Relaxed structures: TiO2

A uniaxial stress strained TiO2 along [001]. Positive strain is tensile. The atoms and the rest of the lattice relaxed, so that the only stress is the imposed one.

TiO2 (P42/mnm), -1.5% uniaxial strain along [001], relaxed in PBEsol:
{"group": "P4_2/mnm", "cell": {"a": 4.615, "c": 2.895}, "sites": [["O", "4f", 0.1959, 0.8041, 0.5], ["Ti", "2a", 0, 0, 0]]}

TiO2 (P42/mnm), -0.75% uniaxial strain along [001], relaxed in PBEsol:
{"group": "P4_2/mnm", "cell": {"a": 4.603, "c": 2.917}, "sites": [["O", "4f", 0.1957, 0.8043, 0.5], ["Ti", "2a", 0, 0, 0]]}

TiO2 (P42/mnm), +0.75% uniaxial strain along [001], relaxed in PBEsol:
{"group": "P4_2/mnm", "cell": {"a": 4.579, "c": 2.961}, "sites": [["O", "4f", 0.1954, 0.8046, 0.5], ["Ti", "2a", 0, 0, 0]]}

TiO2 (P42/mnm), +1.5% uniaxial strain along [001], relaxed in PBEsol:
{"group": "P4_2/mnm", "cell": {"a": 4.568, "c": 2.983}, "sites": [["O", "4f", 0.1953, 0.8047, 0.5], ["Ti", "2a", 0, 0, 0]]}

TiO2 (P42/mnm), +1.5% uniaxial strain along [001], other dimensions held, relaxed in PBEsol:
{"group": "P4_2/mnm", "cell": {"a": 4.591, "c": 2.983}, "sites": [["O", "4f", 0.195, 0.805, 0.5], ["Ti", "2a", 0, 0, 0]]}
